Crystal record: V6MoW3 (Amm2)

This crystal was modelled from Nb3Mo2 (I4/mmm) by replacing 75% of the Mo by W in an ordered pattern, then replacing Nb by V.

We optimised the atoms and lattice with plane-wave r2SCAN, keeping the symmetry. For comparison we relaxed it with the hybrid HISS, PBEsol and the machine-learned potential PET-MAD-S 1.6.

Computing times, on virtual CPUs of a shared AMD EPYC server
Method | k-points | One run
r2SCAN | 7×7×7 | 1.7 min on 1 CPU
PBEsol | 7×7×7 | 72 s on 1 CPU
r2SCAN+D3(BJ) | 7×7×7 | 61 s on 1 CPU
HISS | 7×7×7 | 94 s on 8 CPUs
PET-MAD-S 1.6 | n/a | under 1 s on 1 CPU
PBEsol+DMFT (w2dynamics) | 8×8×8 | not given
One run is the wall time to compute the 10-atom cell from scratch, at fixed geometry with those k-points, plus any analysis of its bands, orbitals and charges, which differs between methods. DMFT's k-points and times are for primitive cells, which can have fewer atoms, and one run covers its bands and all the iterations of its loop.

HISS tends to make a metal's bands too wide and its moments too large, so a GGA is often nearer to measurement. HISS is a doubly range-separated hybrid on PBE, with exact exchange only at middle range. The density of states is a broadened average over interpolated bands, and can be 20% or more from the value at the Fermi level itself.

Orthorhombic, Amm2 (No. 38), with a = 4.325 Å, b = 4.333 Å, c = 15.131 Å
V 2a (0, 0, 0.0004), 2b (1/2, 0, 0.5002), 2a (0, 0, 0.2003), 2b (1/2, 0, 0.7005), 2b (1/2, 0, 0.2989), 2a (0, 0, 0.7998)
W 2a (0, 0, 0.3979), 2b (1/2, 0, 0.8988), 2b (1/2, 0, 0.1015)
Mo 2a (0, 0, 0.6016)

At 0 K, r2SCAN finds no imaginary vibration at the zone centre.

Formation energy (eV/atom): r2SCAN gives −0.075, PBEsol gives −0.078, PET-MAD-S 1.6 gives −0.111
Volume per atom (Å³): r2SCAN gives 14.18, HISS gives 13.90, PBEsol gives 13.91, PET-MAD-S 1.6 gives 14.42
Bulk modulus (GPa): PBEsol gives 242, PET-MAD-S 1.6 gives 184
Density of states at E_F (states/eV per atom): r2SCAN gives 0.97, HISS gives 0.75, PBEsol gives 0.99
Highest phonon at Γ (cm⁻¹): r2SCAN gives 301, PBEsol gives 301, PET-MAD-S 1.6 gives 273

It has no band gap in r2SCAN, and the states at the Fermi level are mainly V d. It has none in HISS either. Dynamical mean-field theory (PBEsol+DMFT in w2dynamics; U = 3.2 eV and J = 0.53 eV on Mo d; U = 4.9 eV and J = 0.64 eV on V d) describes the paramagnet at 600 K. Such results depend on U and J. The paramagnet is a Fermi liquid. It has a mass enhancement of 1.2 and no large unscreened d moment.